Cubic Mg2Fe21Ge6 from first principles

The starting structure is that of Ni21In2P6 (Fm-3m), with Ni replaced by Fe, P replaced by Ge, and In replaced by Mg.

Method
VASP relaxed the atoms and the lattice in PBE, with PBE PAW potentials (Mg, Fe_pv, Ge_d), a 520 eV cutoff, Gaussian smearing of 0.1 eV and 4×4×4 k-points along the computed cell's own vectors. The spins are collinear and spin–orbit coupling is left out, so no moment has an orbital part. An atom's moment is the part within a sphere round it, so the atoms' moments needn't add up to the cell's. In a test, such moments on V to Ni lay typically 0.2 to 0.4 μB from measured ordered moments.

Computing times, on virtual CPUs of a shared server
Method | k-points | Work | Runs | Total CPU time
PBE (VASP) | 4×4×4 | 1 cell of 29 atoms, relaxed | 2 | 2 h
A total includes any relaxation, mostly from another method's geometry, and further runs for band edges, spin states, other properties or references, whose cells and meshes can differ.

A machine-learned potential finds that the relaxed structure, once disturbed, distorts and gains about 75 meV per atom or more. The PBE formation energy is against the pure elements, each relaxed by the same method, and has no fitted corrections. In a test on known compounds, such values lay typically 0.05 eV per atom from measured enthalpies, and over 0.18 in one case of ten.

Structure
The crystal is cubic, Fm-3m (No. 225), with a = 11.664 Å. These and the sites are of the conventional cell, and the computed one has 29 atoms.

Element | Site | Position | Spin moment in PBE (μB)
Mg | 8c | 1/4, 1/4, 1/4 | −0.04
Fe | 32f | 0.1206, 0.1206, 0.3794 | 2.24
Fe | 48h | 0, 0.1801, 0.1801 | 2.48
Fe | 4a | 0, 0, 0 | 3.04
Ge | 24e | 0, 0, 0.2693 | −0.12

Results
Net spin moment of the 29-atom cell: PBE gives 49.05 μB
Formation energy: PBE gives 0.174 eV/atom
Volume: PBE gives 13.68 Å³ per atom

In PBE the state given has parallel spins, and no gap or one of under 0.1 eV. Its spins started with sizes of 3 μB on Fe. The crystal was relaxed from a start with parallel spins. No other order was tried, so the true one is left open. The relaxation kept the symmetry of the atoms and their starting spins. Any distortions of under 0.02 Å were then averaged out.

As the formation energy is positive, the crystal is unstable against its elements in this method.